Relaxed structures from a DFT study of Mo on As's site in As2Se3 (C2/m)

They can include metastable forms and reference structures, such as a clean host or a free molecule. Learned potentials proposed many of the starting structures, and made any amorphous part.

A periodic cell (As39MoSe60, charge -4, atomic moments summing to 0.9 μB), relaxed in r2SCAN+rVV10:
100
Lattice="-13.6814 0 -0.0324 -6.0329 9.333 -9.487 -6.0329 -9.333 -9.487" pbc="T T T"
Se -13.846 -0.007 -18.723
As -16.101 0.185 -17.495
Se -11.817 2.049 -16.474
Se -18.666 0.088 -16.175
Se -11.853 -1.976 -16.079
Se -15.175 1.921 -16.014
Se -15.45 -1.811 -15.721
Se -22.384 -0.003 -15.721
As -10.931 3.752 -14.983
As -10.808 -3.884 -14.838
As -17.669 -1.833 -14.771
As -17.983 1.972 -14.723
As -10.852 -0.261 -14.616
As -20.316 2.053 -13.807
As -14.251 -3.766 -13.722
As -14.187 0.028 -13.624
As -14.065 3.762 -13.555
As -21.271 -1.352 -13.145
Se -9.471 -5.637 -12.741
Se -16.451 -3.745 -12.707
Se -10.059 -1.791 -12.741
Se -16.413 0.086 -12.673
Se -9.518 5.576 -12.727
Se -9.502 1.845 -12.6
Se -16.306 3.788 -12.615
Se -13.125 -5.566 -12.364
Se -19.854 3.94 -12.308
Se -13.284 -1.837 -12.234
Se -13.11 1.87 -12.221
Se -13.049 5.603 -12.224
Se -19.924 -3.933 -12.138
Se -19.761 0.429 -12.105
Mo -8.569 -0.129 -11.286
As -8.794 3.575 -11.031
As -8.756 -7.533 -10.86
As -15.648 -1.856 -10.894
As -15.513 -5.667 -10.769
As -8.522 -3.788 -10.816
As -15.531 1.913 -10.778
As -15.582 5.649 -10.787
As -8.72 7.407 -10.707
Se -18.005 -1.835 -9.852
Se -10.909 -0.014 -9.921
Se -11.023 -7.464 -9.803
Se -17.871 -5.635 -9.848
Se -11.083 -3.688 -9.813
Se -17.871 1.947 -9.815
Se -11.033 3.686 -9.791
Se -17.865 5.627 -9.812
Se -11.04 7.367 -9.795
Se -7.841 -1.817 -9.396
Se -7.85 1.69 -9.45
Se -7.8 -5.527 -9.254
Se -14.596 -7.432 -9.221
Se -14.725 -3.683 -9.207
Se -14.728 -0.033 -9.209
Se -14.643 3.737 -9.137
Se -7.833 5.647 -9.12
Se -14.695 7.521 -9.051
As -10.188 -1.919 -8.384
As -17.071 -0.005 -8.258
As -10.08 1.75 -8.337
As -17.057 -3.725 -8.246
As -16.96 3.742 -8.156
As -10.154 5.599 -8.243
As -17.192 -7.449 -8.1
As -10.083 -5.619 -8.11
As -17.005 7.494 -8.085
Se -12.631 -5.528 -6.795
Se -5.863 -3.642 -6.788
Se -12.611 -1.832 -6.787
Se -5.848 0.031 -6.761
Se -12.597 1.858 -6.775
Se -5.788 3.672 -6.79
Se -12.629 5.618 -6.671
Se -16.311 -5.546 -6.368
Se -16.3 -1.841 -6.382
Se -16.239 1.845 -6.367
Se -9.357 -3.752 -6.33
Se -16.223 5.615 -6.31
Se -9.338 -0.017 -6.246
Se -9.332 3.726 -6.217
As -11.597 -3.678 -5.429
As -4.86 -1.85 -5.42
As -11.588 0.016 -5.41
As -4.78 1.846 -5.374
As -11.603 3.723 -5.374
As -14.928 -3.662 -4.195
As -8.132 1.849 -4.202
As -8.06 -1.848 -4.106
As -14.899 -0.02 -4.144
As -14.824 3.74 -4.109
Se -10.289 -1.884 -3.16
Se -3.478 -0.009 -3.177
Se -10.312 1.845 -3.139
Se -13.894 -1.862 -2.801
Se -7.05 -0.005 -2.776
Se -13.883 1.775 -2.806
As -9.491 0.068 -1.211
Se -11.863 0.021 -0.301

A periodic cell (As19MoSe30, charge -1, atomic moments summing to 1.8 μB), relaxed in r2SCAN+rVV10:
50
Lattice="-0.8078 0 9.4708 6.8407 -9.333 0.0162 6.8407 9.333 0.0162" pbc="T T T"
Se 5.026 -1.797 0.163
Se 5.037 1.821 0.179
Se 5.003 -5.617 0.26
Se 5.025 5.606 0.326
Se 11.832 0.022 0.352
As 2.735 1.896 1.249
As 9.528 3.707 1.189
As 2.771 -1.842 1.34
As 9.587 -3.613 1.435
As 9.583 -0.095 1.44
Se 6.959 -3.777 2.629
Se 6.93 0.025 2.646
Se 7.051 3.774 2.722
Se 7.145 -7.472 2.784
Se 7.169 7.468 2.775
Se 10.188 -1.857 3.113
Se 3.563 -0.013 3.231
Se 10.21 1.825 3.24
Se 3.551 -3.753 3.27
Se 3.481 3.805 3.278
As 7.95 1.881 4.043
As 8.059 -5.596 4.098
As 7.391 -1.886 4.096
As 1.335 -0.021 4.128
As 8.138 5.628 4.142
As 4.933 -1.951 5.106
As 4.786 -5.645 5.339
As 4.798 1.954 5.274
As 11.629 -0.006 5.428
As 4.807 5.635 5.407
Se 9.419 -3.683 6.339
Se 9.389 -0.026 6.349
Se 2.588 1.857 6.272
Se 9.409 3.707 6.271
Se 2.554 -1.792 6.394
Se 5.805 -3.748 6.624
Se 5.784 -7.498 6.728
Se 5.586 0.001 6.677
Se 5.812 3.757 6.684
Se 5.792 7.498 6.779
Mo 3.33 -0.001 7.955
As 3.357 -3.712 8.097
As 10.153 -1.852 8.169
As 10.131 1.824 8.175
As 3.347 3.808 8.222
Se 7.882 -5.69 9.142
Se 7.839 1.931 9.125
Se 7.865 -1.884 9.193
Se 7.898 5.641 9.172
Se 1.106 0.008 9.272

A periodic cell (As39MoSe60, charge -1, atomic moments summing to 1.9 μB), relaxed in r2SCAN+rVV10:
100
Lattice="-13.6814 0 -0.0324 -6.0329 9.333 -9.487 -6.0329 -9.333 -9.487" pbc="T T T"
Se -13.884 0.014 -18.648
As -16.177 -0.084 -17.562
Se -18.758 0.014 -16.28
Se -11.778 -1.869 -16.214
Se -11.824 1.865 -16.201
Se -15.433 -1.856 -15.907
Se -22.252 -0.005 -15.831
Se -15.466 1.842 -15.786
As -17.699 1.874 -14.887
As -10.863 3.756 -14.869
As -10.781 -3.73 -14.841
As -18.171 -1.862 -14.8
As -10.778 0.001 -14.822
As -20.642 -1.909 -13.784
As -20.943 1.932 -13.728
As -14.116 -3.736 -13.609
As -14.119 -0.005 -13.584
As -14.114 3.732 -13.619
Se -9.494 -5.595 -12.708
Se -16.338 -3.697 -12.655
Se -9.453 1.829 -12.683
Se -16.339 3.722 -12.672
Se -9.495 5.628 -12.664
Se -9.466 -1.787 -12.561
Se -16.353 -0.015 -12.642
Se -19.904 -3.75 -12.285
Se -19.929 3.744 -12.305
Se -13.109 5.595 -12.267
Se -13.108 -5.582 -12.249
Se -13.118 -1.852 -12.199
Se -20.075 0.016 -12.246
Se -13.108 1.843 -12.238
Mo -8.725 -0.012 -10.963
As -8.735 -3.668 -10.865
As -8.736 -7.462 -10.752
As -15.572 -5.583 -10.82
As -15.545 -1.858 -10.824
As -15.56 1.852 -10.821
As -15.545 5.6 -10.814
As -8.735 7.464 -10.783
As -8.723 3.765 -10.739
Se -11.063 -7.409 -9.834
Se -17.904 -5.612 -9.837
Se -11.051 -3.697 -9.805
Se -17.909 -1.873 -9.829
Se -17.902 1.896 -9.831
Se -11.051 3.666 -9.837
Se -17.883 5.6 -9.829
Se -11.041 7.452 -9.776
Se -11.013 0.004 -9.744
Se -7.879 -1.808 -9.27
Se -7.876 1.829 -9.267
Se -14.683 -7.452 -9.187
Se -7.859 -5.609 -9.172
Se -14.694 -3.728 -9.177
Se -14.693 0.007 -9.161
Se -14.676 3.727 -9.19
Se -7.826 5.603 -9.17
Se -14.666 7.473 -9.197
As -10.195 -5.607 -8.254
As -10.21 1.885 -8.258
As -17.014 -7.461 -8.203
As -17.036 -3.702 -8.226
As -10.165 -1.847 -8.17
As -17.023 0.002 -8.197
As -17.007 3.725 -8.222
As -17.02 7.469 -8.184
As -10.123 5.707 -8.04
Se -5.826 -3.725 -6.761
Se -12.678 5.584 -6.791
Se -12.654 -5.599 -6.749
Se -12.623 -1.87 -6.747
Se -5.817 0.011 -6.738
Se -12.621 1.886 -6.738
Se -5.777 3.751 -6.713
Se -16.272 -1.859 -6.375
Se -16.258 -5.591 -6.302
Se -9.389 -3.75 -6.268
Se -9.377 0 -6.285
Se -16.243 1.857 -6.347
Se -9.381 3.778 -6.254
Se -16.2 5.615 -6.321
As -11.623 -3.736 -5.379
As -4.817 -1.855 -5.383
As -11.61 0.006 -5.386
As -4.786 1.874 -5.361
As -11.61 3.743 -5.361
As -8.105 -1.867 -4.158
As -14.917 3.716 -4.161
As -14.907 -3.708 -4.125
As -14.902 0.005 -4.108
As -8.078 1.871 -4.13
Se -10.312 -1.865 -3.168
Se -3.466 -0.004 -3.176
Se -10.308 1.879 -3.196
Se -7.079 0.001 -2.768
Se -13.895 1.868 -2.773
Se -13.895 -1.855 -2.749
As -9.506 -0.01 -1.318
Se -11.854 -0.003 -0.322

A periodic cell (As19MoSe30, charge -1, atomic moments summing to 2 μB), relaxed in r2SCAN+rVV10:
50
Lattice="-0.8078 0 9.4708 6.8407 -9.333 0.0162 6.8407 9.333 0.0162" pbc="T T T"
Se 5.036 -1.824 0.247
Se 4.991 -5.617 0.333
Se 5.024 1.834 0.25
Se 4.978 5.617 0.343
Se 11.784 0.001 0.389
As 9.476 -3.737 1.312
As 2.746 -1.837 1.31
As 2.734 1.845 1.312
As 9.486 3.747 1.293
As 9.47 0.001 1.357
Se 6.982 -3.827 2.648
Se 7.097 -7.504 2.75
Se 6.929 0.006 2.654
Se 6.993 3.829 2.654
Se 7.107 7.502 2.746
Se 10.107 -1.865 3.222
Se 3.478 0 3.213
Se 10.128 1.864 3.229
Se 3.432 3.765 3.25
Se 3.446 -3.756 3.25
As 7.822 -1.893 3.971
As 7.846 1.913 3.977
As 8.013 -5.626 4.076
As 1.234 0 4.088
As 8.027 5.626 4.073
As 4.869 -1.986 5.344
As 4.86 1.993 5.344
As 4.787 -5.666 5.409
As 11.595 -0.003 5.436
As 4.79 5.658 5.423
Se 9.403 -3.695 6.333
Se 2.648 -1.834 6.328
Se 2.641 1.839 6.326
Se 9.41 3.7 6.331
Se 9.363 -0.002 6.352
Se 5.809 -3.786 6.725
Se 5.674 0.012 6.707
Se 5.81 3.794 6.73
Se 5.75 -7.523 6.764
Se 5.747 7.519 6.777
Mo 3.439 0.006 8.019
As 3.387 -3.778 8.195
As 10.116 -1.842 8.184
As 10.122 1.84 8.184
As 3.374 3.786 8.204
Se 7.872 -5.638 9.165
Se 7.802 -1.884 9.176
Se 1.134 -0.001 9.207
Se 7.808 1.896 9.167
Se 7.879 5.635 9.159

A periodic cell (As39MoSe60, charge -3), relaxed in r2SCAN+rVV10:
100
Lattice="-13.6814 0 -0.0324 -6.0329 9.333 -9.487 -6.0329 -9.333 -9.487" pbc="T T T"
Se -13.947 0.006 -18.624
As -16.271 0.003 -17.651
Se -11.832 -1.868 -16.208
Se -18.751 -0.001 -16.208
Se -11.836 1.865 -16.204
Se -15.506 -1.863 -15.787
Se -22.295 -0.002 -15.773
Se -15.509 1.857 -15.787
As -17.724 -1.904 -14.892
As -17.733 1.91 -14.895
As -10.865 -3.741 -14.826
As -10.815 0.001 -14.803
As -10.874 3.746 -14.829
As -14.186 -3.805 -13.685
As -14.175 3.789 -13.679
As -20.992 -1.86 -13.575
As -14.15 -0.003 -13.63
As -20.998 1.852 -13.576
Se -9.534 -5.634 -12.711
Se -9.519 5.632 -12.697
Se -16.377 -3.711 -12.622
Se -16.383 0.005 -12.615
Se -16.369 3.72 -12.624
Se -9.503 -1.801 -12.513
Se -9.511 1.799 -12.512
Se -13.179 -5.539 -12.257
Se -19.926 -3.782 -12.328
Se -13.144 -1.888 -12.339
Se -13.137 1.877 -12.333
Se -19.921 3.77 -12.332
Se -13.173 5.53 -12.251
Se -20.24 0.001 -12.014
As -15.482 -5.605 -10.858
As -15.48 5.599 -10.855
As -8.797 -7.457 -10.78
As -15.53 -1.874 -10.826
As -15.537 1.872 -10.822
As -8.79 7.435 -10.78
As -8.587 -3.758 -10.701
As -8.587 3.745 -10.698
Mo -8.937 -0.002 -10.628
Se -11.658 -0.014 -10.286
Se -10.956 -3.712 -9.857
Se -17.873 -1.915 -9.857
Se -17.875 1.911 -9.855
Se -10.955 3.708 -9.857
Se -11.102 -7.438 -9.784
Se -17.899 -5.619 -9.8
Se -17.897 5.612 -9.797
Se -11.092 7.413 -9.78
Se -7.594 -1.89 -9.332
Se -7.593 1.886 -9.326
Se -14.67 -7.469 -9.181
Se -14.668 7.474 -9.178
Se -7.844 -5.596 -9.11
Se -14.683 -3.716 -9.143
Se -14.755 0.003 -9.094
Se -14.678 3.722 -9.143
Se -7.835 5.597 -9.115
As -10.093 -1.337 -8.854
As -10.093 1.323 -8.854
As -17.03 -7.448 -8.201
As -10.205 -5.455 -8.163
As -17.013 -3.731 -8.24
As -17.049 -0.001 -8.172
As -17.01 3.736 -8.238
As -10.203 5.458 -8.169
As -17.031 7.454 -8.198
Se -12.684 -5.545 -6.791
Se -12.672 5.545 -6.785
Se -5.851 -3.745 -6.713
Se -12.687 -1.803 -6.662
Se -5.901 0.001 -6.683
Se -12.686 1.805 -6.661
Se -5.835 3.739 -6.694
Se -16.316 -1.834 -6.329
Se -16.299 1.833 -6.326
Se -16.274 -5.611 -6.247
Se -9.477 -3.7 -6.244
Se -9.467 3.688 -6.237
Se -16.267 5.614 -6.25
Se -9.367 -0.003 -5.954
As -11.697 -3.677 -5.373
As -11.685 3.676 -5.365
As -4.862 -1.877 -5.345
As -11.739 0.002 -5.273
As -4.833 1.888 -5.322
As -8.267 -1.778 -4.264
As -8.276 1.771 -4.28
As -14.955 -3.697 -4.181
As -14.967 3.686 -4.185
As -14.962 -0.006 -4.105
Se -10.384 -1.901 -3.096
Se -3.517 -0.003 -3.116
Se -10.383 1.902 -3.099
Se -7.181 -0.005 -2.838
Se -13.963 1.854 -2.751
Se -13.958 -1.861 -2.747
As -9.504 -0.006 -1.306
Se -11.882 -0.004 -0.294

A periodic cell (As19MoSe30, charge -3), relaxed in r2SCAN+rVV10:
50
Lattice="-0.8078 0 9.4708 6.8407 -9.333 0.0162 6.8407 9.333 0.0162" pbc="T T T"
Se 5.094 -1.783 0.039
Se 5.091 1.788 0.042
Se 4.983 -5.594 0.299
Se 11.817 0.009 0.317
Se 4.986 5.603 0.31
As 2.836 -1.789 1.114
As 2.836 1.793 1.11
As 9.474 0.005 1.296
As 9.548 3.809 1.349
As 9.561 -3.817 1.359
Se 7.127 -7.474 2.735
Se 7.034 -3.782 2.733
Se 7.049 -0.001 2.728
Se 7.034 3.777 2.722
Se 7.129 7.489 2.723
Se 3.555 0.002 3.089
Se 3.49 -3.703 3.19
Se 10.234 -1.878 3.24
Se 10.237 1.886 3.229
Se 3.496 3.702 3.185
As 1.352 0.001 4.008
As 8.107 -5.672 4.078
As 7.992 -1.897 4.073
As 7.998 1.9 4.069
As 8.098 5.675 4.061
As 4.713 -5.514 5.38
As 11.655 0 5.406
As 4.734 5.523 5.389
As 4.812 -1.421 5.841
As 4.878 1.389 5.852
Se 9.316 -3.738 6.319
Se 2.318 -1.873 6.349
Se 9.434 0.003 6.258
Se 9.304 3.744 6.322
Se 2.293 1.863 6.376
Se 5.678 -7.437 6.768
Se 5.686 -3.817 6.821
Se 5.691 3.813 6.825
Se 5.698 7.444 6.764
Se 6.417 0.006 7.2
Mo 3.732 -0.002 7.577
As 3.273 -3.737 8.04
As 3.251 3.707 7.999
As 10.163 -1.903 8.227
As 10.151 1.889 8.191
Se 1.373 -0.004 8.929
Se 7.814 -5.617 9.183
Se 7.828 -1.911 9.24
Se 7.815 1.912 9.244
Se 7.815 5.621 9.177

A periodic cell (As39MoSe60, charge -2, atomic moments summing to 0.9 μB), relaxed in r2SCAN+rVV10:
100
Lattice="-13.6814 0 -0.0324 -6.0329 9.333 -9.487 -6.0329 -9.333 -9.487" pbc="T T T"
Se -13.887 0.003 -18.663
As -16.23 0.001 -17.672
Se -11.85 -1.885 -16.259
Se -11.855 1.888 -16.254
Se -18.677 0.001 -16.238
Se -22.326 0.006 -15.86
Se -15.455 -1.858 -15.796
Se -15.447 1.855 -15.797
As -10.811 -3.727 -14.903
As -17.68 -1.873 -14.861
As -10.847 0.002 -14.884
As -17.676 1.879 -14.863
As -10.823 3.734 -14.9
As -14.148 -3.737 -13.638
As -14.106 -0.001 -13.626
As -14.154 3.736 -13.646
As -21.026 -1.416 -13.187
As -20.962 1.403 -13.212
Se -9.495 -5.605 -12.699
Se -16.36 -3.746 -12.656
Se -16.323 0.001 -12.682
Se -16.362 3.752 -12.657
Se -9.492 5.604 -12.694
Se -9.739 -1.898 -12.582
Se -9.716 1.896 -12.565
Se -13.096 -5.585 -12.268
Se -13.097 5.586 -12.271
Se -13.14 -1.873 -12.236
Se -13.135 1.881 -12.248
Se -20 3.704 -12.167
Se -20.01 -3.718 -12.144
Se -19.368 0.052 -11.811
Mo -8.401 -0.01 -11.341
As -8.727 -3.735 -10.89
As -8.725 3.716 -10.896
As -8.711 -7.457 -10.799
As -15.558 -5.611 -10.81
As -15.543 -1.881 -10.817
As -15.538 1.879 -10.811
As -15.553 5.606 -10.81
As -8.705 7.442 -10.796
Se -10.792 -0.003 -10.012
Se -11.053 -7.466 -9.821
Se -17.881 -5.587 -9.838
Se -11.081 -3.738 -9.795
Se -17.879 -1.896 -9.778
Se -17.865 1.921 -9.759
Se -11.069 3.731 -9.803
Se -17.875 5.582 -9.825
Se -11.047 7.456 -9.821
Se -7.808 -1.792 -9.437
Se -7.808 1.788 -9.439
Se -14.692 -7.471 -9.172
Se -7.858 -5.57 -9.199
Se -14.651 -3.739 -9.198
Se -14.654 0 -9.215
Se -14.636 3.745 -9.201
Se -7.851 5.574 -9.191
Se -14.687 7.475 -9.175
As -10.098 -1.803 -8.364
As -10.096 1.804 -8.365
As -17.029 -7.466 -8.199
As -10.184 -5.555 -8.199
As -16.978 -3.742 -8.183
As -16.993 0.006 -8.207
As -16.962 3.751 -8.171
As -10.172 5.56 -8.198
As -17.021 7.471 -8.194
Se -12.644 -5.584 -6.761
Se -5.779 -3.723 -6.798
Se -12.617 -1.848 -6.84
Se -5.782 0.001 -6.791
Se -12.615 1.852 -6.837
Se -5.764 3.72 -6.795
Se -12.641 5.585 -6.764
Se -9.343 -0.004 -6.369
Se -16.241 -5.656 -6.343
Se -9.379 -3.739 -6.347
Se -16.218 -1.879 -6.343
Se -16.211 1.875 -6.331
Se -9.37 3.736 -6.344
Se -16.228 5.667 -6.331
As -11.591 0.004 -5.492
As -11.612 3.697 -5.452
As -11.619 -3.689 -5.45
As -4.778 -1.863 -5.412
As -4.772 1.866 -5.405
As -14.879 -3.822 -4.114
As -8.061 -1.867 -4.137
As -14.879 -0.004 -4.132
As -8.061 1.865 -4.137
As -14.881 3.82 -4.108
Se -10.286 -1.855 -3.192
Se -3.439 -0.003 -3.187
Se -10.286 1.861 -3.194
Se -13.899 -1.885 -2.771
Se -7.049 0.001 -2.764
Se -13.905 1.879 -2.768
As -9.527 -0.003 -1.327
Se -11.857 -0.006 -0.378

A periodic cell (As19MoSe30, charge -2, atomic moments summing to 1.1 μB), relaxed in r2SCAN+rVV10:
50
Lattice="-0.8078 0 9.4708 6.8407 -9.333 0.0162 6.8407 9.333 0.0162" pbc="T T T"
Se 5.066 -1.803 0.142
Se 5.061 1.792 0.142
Se 5.072 -5.616 0.295
Se 11.929 -0.017 0.347
Se 5.064 5.593 0.287
As 2.786 -1.893 1.283
As 2.788 1.871 1.3
As 9.641 -3.546 1.416
As 9.66 3.523 1.425
As 9.752 -0.009 1.589
Se 6.894 -0.005 2.591
Se 7.012 -3.761 2.68
Se 7.006 3.743 2.677
Se 7.287 7.439 2.845
Se 7.289 -7.463 2.854
Se 10.305 -1.843 3.166
Se 10.322 1.821 3.16
Se 3.62 -3.779 3.308
Se 3.666 -0.009 3.256
Se 3.621 3.757 3.301
As 7.366 -1.871 4.128
As 7.345 1.861 4.137
As 8.196 -5.622 4.172
As 8.186 5.606 4.163
As 1.501 -0.004 4.271
As 4.948 -1.984 5.128
As 4.934 1.962 5.123
As 4.825 -5.65 5.357
As 11.644 -0.013 5.446
As 4.829 5.629 5.361
Se 9.444 -3.682 6.3
Se 9.446 3.663 6.316
Se 2.51 -1.79 6.392
Se 9.387 -0.007 6.386
Se 2.492 1.762 6.389
Se 5.882 -3.785 6.608
Se 5.871 3.758 6.613
Se 5.824 -7.525 6.738
Se 5.544 -0.006 6.664
Se 5.82 7.505 6.746
Mo 3.272 -0.01 7.92
As 3.357 -3.797 8.197
As 10.155 -1.836 8.182
As 10.158 1.816 8.182
As 3.35 3.775 8.203
Se 7.923 -5.695 9.201
Se 7.9 -1.946 9.202
Se 7.908 1.926 9.202
Se 7.93 5.674 9.19
Se 1.109 -0.011 9.323

A periodic cell (As39MoSe60, charge -2, atomic moments summing to 1.2 μB), relaxed in r2SCAN+rVV10:
100
Lattice="-13.6814 0 -0.0324 -6.0329 9.333 -9.487 -6.0329 -9.333 -9.487" pbc="T T T"
Se -13.852 0.004 -18.67
As -16.081 -0.002 -17.424
Se -18.791 -0.008 -16.384
Se -11.743 -1.882 -16.184
Se -11.743 1.872 -16.178
Se -15.406 -1.845 -15.874
Se -15.446 1.84 -15.865
Se -22.173 -0.002 -15.808
As -10.794 -3.746 -14.862
As -10.802 3.742 -14.856
As -18.251 -1.854 -14.822
As -18.288 1.871 -14.837
As -10.649 -0.002 -14.702
As -20.703 -1.935 -13.818
As -20.755 1.93 -13.839
As -14.121 -3.745 -13.634
As -14.139 -0.003 -13.606
As -14.115 3.734 -13.631
Se -9.498 -5.627 -12.712
Se -16.341 -3.693 -12.679
Se -16.335 3.693 -12.675
Se -9.493 5.632 -12.705
Se -9.546 -1.776 -12.631
Se -16.368 0.003 -12.645
Se -9.562 1.759 -12.63
Se -13.11 -5.589 -12.275
Se -19.898 -3.763 -12.314
Se -20.159 0.002 -12.275
Se -19.913 3.752 -12.331
Se -13.106 5.581 -12.275
Se -13.126 -1.834 -12.231
Se -13.117 1.834 -12.237
Mo -8.837 -0.013 -11.043
As -15.562 -1.842 -10.861
As -15.562 1.846 -10.86
As -8.741 -7.481 -10.763
As -15.551 -5.59 -10.837
As -8.765 -3.726 -10.791
As -8.762 3.722 -10.798
As -15.551 5.577 -10.839
As -8.743 7.461 -10.768
Se -17.912 -1.896 -9.856
Se -17.907 1.891 -9.858
Se -11.029 -7.426 -9.812
Se -17.884 -5.625 -9.83
Se -11.069 -3.662 -9.811
Se -11.063 3.66 -9.804
Se -17.884 5.618 -9.832
Se -11.033 7.408 -9.801
Se -11.063 0.005 -9.713
Se -7.904 -1.801 -9.322
Se -7.9 1.796 -9.335
Se -14.656 -7.457 -9.227
Se -7.857 -5.571 -9.184
Se -14.685 -3.718 -9.209
Se -14.707 -0.003 -9.169
Se -14.685 3.717 -9.201
Se -7.838 5.571 -9.211
Se -14.657 7.454 -9.225
As -17.019 -7.465 -8.175
As -17.012 -3.698 -8.246
As -10.212 -1.88 -8.235
As -17.028 0 -8.215
As -10.198 1.886 -8.243
As -17.012 3.699 -8.239
As -17.02 7.454 -8.178
As -10.144 -5.754 -8.102
As -10.138 5.751 -8.096
Se -12.714 -5.574 -6.816
Se -5.799 -3.725 -6.754
Se -5.83 0.001 -6.766
Se -12.674 5.58 -6.805
Se -12.595 -1.895 -6.73
Se -12.588 1.886 -6.728
Se -5.793 3.72 -6.747
Se -16.262 -1.845 -6.387
Se -16.255 1.842 -6.391
Se -16.196 -5.59 -6.313
Se -9.37 -3.774 -6.252
Se -9.348 -0.004 -6.261
Se -16.195 5.588 -6.33
Se -9.363 3.771 -6.235
As -11.598 -3.754 -5.366
As -4.811 -1.861 -5.397
As -11.57 0.001 -5.36
As -4.802 1.862 -5.391
As -11.577 3.749 -5.343
As -14.912 -3.711 -4.159
As -8.11 -1.875 -4.18
As -8.112 1.864 -4.179
As -14.919 3.71 -4.152
As -14.88 -0.002 -4.092
Se -10.321 -1.884 -3.192
Se -3.451 0.004 -3.16
Se -10.324 1.877 -3.196
Se -13.877 -1.864 -2.765
Se -7.091 -0.005 -2.793
Se -13.87 1.863 -2.775
As -9.485 -0.011 -1.309
Se -11.841 0 -0.3

A periodic cell (As19MoSe30, atomic moments summing to 2.5 μB), relaxed in r2SCAN+rVV10:
50
Lattice="-0.8078 0 9.4708 6.8407 -9.333 0.0162 6.8407 9.333 0.0162" pbc="T T T"
Se 5.041 1.806 0.248
Se 5.033 -5.601 0.337
Se 5.038 -1.833 0.25
Se 5.046 5.588 0.336
Se 11.861 -0.004 0.374
As 9.554 -3.718 1.306
As 2.738 -1.871 1.305
As 9.544 0.003 1.312
As 2.739 1.838 1.304
As 9.531 3.72 1.324
Se 7.052 -3.765 2.684
Se 7.015 -0.016 2.677
Se 7.042 3.738 2.671
Se 7.104 -7.469 2.763
Se 7.106 7.454 2.765
Se 3.454 -3.773 3.241
Se 10.233 -1.87 3.236
Se 3.476 -0.019 3.213
Se 10.226 1.849 3.229
Se 3.483 3.747 3.274
As 7.967 -1.886 4.038
As 7.962 1.856 4.035
As 8.065 -5.614 4.124
As 1.239 -0.01 4.104
As 8.052 5.587 4.12
As 4.826 -1.957 5.289
As 4.79 1.926 5.274
As 4.83 -5.645 5.406
As 4.793 5.605 5.373
As 11.701 -0.013 5.462
Se 9.434 -3.716 6.341
Se 2.621 -1.845 6.31
Se 2.59 1.829 6.317
Se 9.446 3.685 6.336
Se 9.468 -0.017 6.354
Se 5.821 -3.755 6.737
Se 5.636 -0.032 6.696
Se 5.816 3.714 6.675
Se 5.826 -7.481 6.801
Se 5.811 7.452 6.781
Mo 3.377 -0.011 8.024
As 3.393 -3.79 8.219
As 10.219 -1.862 8.184
As 10.203 1.842 8.189
As 3.398 3.754 8.202
Se 7.903 -5.625 9.176
Se 7.883 -1.89 9.181
Se 1.093 -0.011 9.235
Se 7.875 1.861 9.175
Se 7.884 5.594 9.184

A periodic cell (As39MoSe60, atomic moments summing to 2.6 μB), relaxed in r2SCAN+rVV10:
100
Lattice="-13.6814 0 -0.0324 -6.0329 9.333 -9.487 -6.0329 -9.333 -9.487" pbc="T T T"
Se -13.891 0.002 -18.664
As -16.224 0 -17.699
Se -18.693 -0.003 -16.265
Se -11.848 -1.871 -16.247
Se -11.848 1.865 -16.244
Se -22.295 -0.005 -15.85
Se -15.448 -1.867 -15.83
Se -15.452 1.859 -15.831
As -10.862 -3.747 -14.895
As -17.679 -1.872 -14.912
As -10.836 -0.002 -14.873
As -17.684 1.871 -14.909
As -10.868 3.747 -14.893
As -20.928 -1.926 -13.721
As -20.936 1.919 -13.729
As -14.099 -3.741 -13.613
As -14.092 -0.005 -13.597
As -14.098 3.729 -13.611
Se -9.497 -5.611 -12.683
Se -16.326 -3.729 -12.681
Se -9.436 -1.823 -12.668
Se -16.329 0 -12.678
Se -9.445 1.823 -12.662
Se -16.326 3.728 -12.68
Se -9.496 5.612 -12.682
Se -19.933 -3.749 -12.301
Se -20.059 -0.002 -12.28
Se -19.931 3.74 -12.316
Se -13.097 -5.601 -12.243
Se -13.099 -1.863 -12.226
Se -13.099 1.858 -12.226
Se -13.096 5.595 -12.243
Mo -8.672 -0.002 -10.937
As -8.729 -7.469 -10.815
As -15.557 -5.603 -10.824
As -8.692 -3.754 -10.779
As -15.552 -1.868 -10.825
As -15.553 1.861 -10.825
As -8.693 3.748 -10.784
As -15.557 5.592 -10.824
As -8.726 7.458 -10.815
Se -17.899 -5.604 -9.853
Se -17.906 -1.881 -9.851
Se -17.899 5.594 -9.854
Se -11.06 -7.465 -9.827
Se -11.044 -3.728 -9.83
Se -11.009 -0.003 -9.807
Se -17.908 1.874 -9.85
Se -11.04 3.722 -9.833
Se -11.057 7.452 -9.829
Se -14.693 -7.465 -9.19
Se -7.843 -5.599 -9.181
Se -14.69 -3.73 -9.194
Se -7.866 -1.824 -9.247
Se -14.696 0 -9.184
Se -7.871 1.825 -9.249
Se -14.689 3.729 -9.194
Se -7.838 5.601 -9.183
Se -14.693 7.465 -9.191
As -17.035 -7.466 -8.223
As -10.184 -5.591 -8.188
As -17.034 -3.717 -8.237
As -10.186 -1.843 -8.218
As -17.034 0.002 -8.222
As -10.185 1.842 -8.219
As -17.033 3.718 -8.234
As -10.178 5.591 -8.189
As -17.035 7.464 -8.225
Se -12.64 -5.596 -6.791
Se -5.825 -3.733 -6.776
Se -12.645 -1.868 -6.774
Se -5.825 0.002 -6.766
Se -12.644 1.865 -6.771
Se -5.818 3.728 -6.771
Se -12.636 5.591 -6.792
Se -16.272 -1.862 -6.365
Se -16.265 1.856 -6.367
Se -16.267 -5.603 -6.329
Se -9.411 -3.744 -6.318
Se -9.405 -0.004 -6.339
Se -9.403 3.735 -6.319
Se -16.264 5.597 -6.332
As -11.644 -3.728 -5.407
As -4.821 -1.863 -5.401
As -11.642 0 -5.416
As -4.812 1.865 -5.396
As -11.635 3.729 -5.406
As -14.917 -3.714 -4.16
As -14.917 3.707 -4.153
As -8.064 -1.872 -4.123
As -14.904 -0.004 -4.138
As -8.064 1.862 -4.124
Se -10.295 -1.868 -3.197
Se -3.459 0 -3.186
Se -10.295 1.866 -3.198
Se -13.904 -1.864 -2.775
Se -13.906 1.858 -2.77
Se -7.065 -0.004 -2.749
As -9.521 -0.006 -1.334
Se -11.869 -0.004 -0.357
